Relaxed structures: CeFeGe3

In CeFeGe3, a fraction x of the Ce atoms was replaced by La. Every composition used one cell of 15 atoms with 3 of these sites, and the atoms and the lattice relaxed.

CeFeGe3 (Fmm2), relaxed in r2SCAN (our DFT code):
{"group": "Fmm2", "cell": {"a": 6.025, "b": 6.027, "c": 9.889}, "sites": [["Ce", "4a", 0, 0, 0.9991], ["Fe", "4a", 0, 0, 0.3254], ["Ge", "4a", 0, 0, 0.5519], ["Ge", "8b", 0.25, 0.25, 0.2348]]}

CeFeGe3 (Fmm2), relaxed in PBEsol (GPAW):
{"group": "Fmm2", "cell": {"a": 5.989, "b": 5.99, "c": 9.825}, "sites": [["Ce", "4a", 0, 0, 0.9972], ["Fe", "4a", 0, 0, 0.3261], ["Ge", "4a", 0, 0, 0.5536], ["Ge", "8b", 0.25, 0.25, 0.2345]]}

CeFeGe3 (Fmm2), relaxed in LDA (our DFT code):
{"group": "Fmm2", "cell": {"a": 5.937, "b": 5.938, "c": 9.717}, "sites": [["Ce", "4a", 0, 0, 0.997], ["Fe", "4a", 0, 0, 0.3258], ["Ge", "4a", 0, 0, 0.5533], ["Ge", "8b", 0.25, 0.25, 0.2349]]}

LaCe2Fe3Ge9 (Fmm2), relaxed in PBEsol (GPAW):
{"group": "Fmm2", "cell": {"a": 6.023, "b": 18.079, "c": 9.841}, "sites": [["Ce", "8c", 0, 0.1661, 0.5023], ["Fe", "4a", 0, 0, 0.6729], ["Fe", "8c", 0, 0.1675, 0.1739], ["Ge", "4a", 0, 0, 0.4446], ["Ge", "8b", 0.25, 0.25, 0.2651], ["Ge", "8c", 0, 0.1684, 0.9463], ["Ge", "16e", 0.2478, 0.0846, 0.7651], ["La", "4a", 0, 0, 0.0091]]}

LaCe2Fe3Ge9 (Fmm2), relaxed in LDA (our DFT code):
{"group": "Fmm2", "cell": {"a": 5.969, "b": 17.917, "c": 9.734}, "sites": [["Ce", "8c", 0, 0.1661, 0.5026], ["Fe", "4a", 0, 0, 0.6732], ["Fe", "8c", 0, 0.1675, 0.1742], ["Ge", "4a", 0, 0, 0.445], ["Ge", "8b", 0.25, 0.25, 0.2647], ["Ge", "8c", 0, 0.1684, 0.9467], ["Ge", "16e", 0.2477, 0.0846, 0.7647], ["La", "4a", 0, 0, 0.009]]}
